Hexagonal Eu2NiCuAs2 from first principles

Eu2NiCuAs2 was derived from Sr2NiCuAs2 (P-6m2) by replacing Sr by Eu.

The geometry is from PBEsol (our DFT code, 420 eV cutoff) under symmetry constraints. Values from the hybrid HSE06 (our DFT code) and the machine-learned potential MACE-MPA-0 follow a separate relaxation.

Computing times, on virtual CPUs of a shared AMD EPYC server
Method | k-points | One run
PBEsol (our DFT code) | 10×10×4 | 75 s on 1 CPU
r2SCAN (our DFT code) | 10×10×4 | 66 s on 1 CPU
rMS-RPBEl (VASP) | 10×10×4 | not given
HSE06 (our DFT code) | 8×8×3 | 56 s on 8 CPUs
MACE-MPA-0 | n/a | under 1 s on 1 CPU
One run is the wall time to compute the 6-atom cell from scratch, at fixed geometry with those k-points, plus any analysis of its bands, orbitals and charges, which differs between methods.

PBEsol: Without U the 4f levels lie too near the Fermi level. HSE06: An open 4f shell can settle in one of several states, which need not be the lowest. HSE06 tends to make a metal's bands too wide and its moments too large, so a GGA is often nearer to measurement. The density of states is a broadened average over interpolated bands, and can be 20% or more from the value at the Fermi level itself. Bulk Eu2NiCuAs2 was computed with parallel spins. At its relaxed geometry under PBEsol, the lower of two antiparallel starts ends about 15 meV per magnetic atom higher, and no other order was tried.

The crystal is hexagonal (P-6m2). Its primitive cell in extended XYZ format, in Å:
6
Lattice="4.0857 0 0 -2.0429 3.5383 0 0 0 8.1027" pbc="T T T"
Ni 0 2.359 0
Cu 2.043 1.179 4.051
As 0 2.359 4.051
As 2.043 1.179 0
Eu 0 0 1.966
Eu 0 0 6.137

Property | PBEsol | HSE06 | MACE-MPA-0
Formation energy (eV/atom) | −0.924 | −0.932 | −0.870
Spin moment per atom (μB) | 2.24 | 2.32 | n/a
Volume per atom (Å³) | 19.52 | 21.36 | 20.87
Bulk modulus (GPa) | n/a | n/a | 66
Density of states at E_F (states/eV per atom) | 2.29 | 0.27 | n/a

It has no band gap in PBEsol, and the states at the Fermi level are mainly Eu f. It has none in HSE06 either.

At 0 K, MACE-MPA-0 finds no imaginary vibration in a supercell of 24 atoms.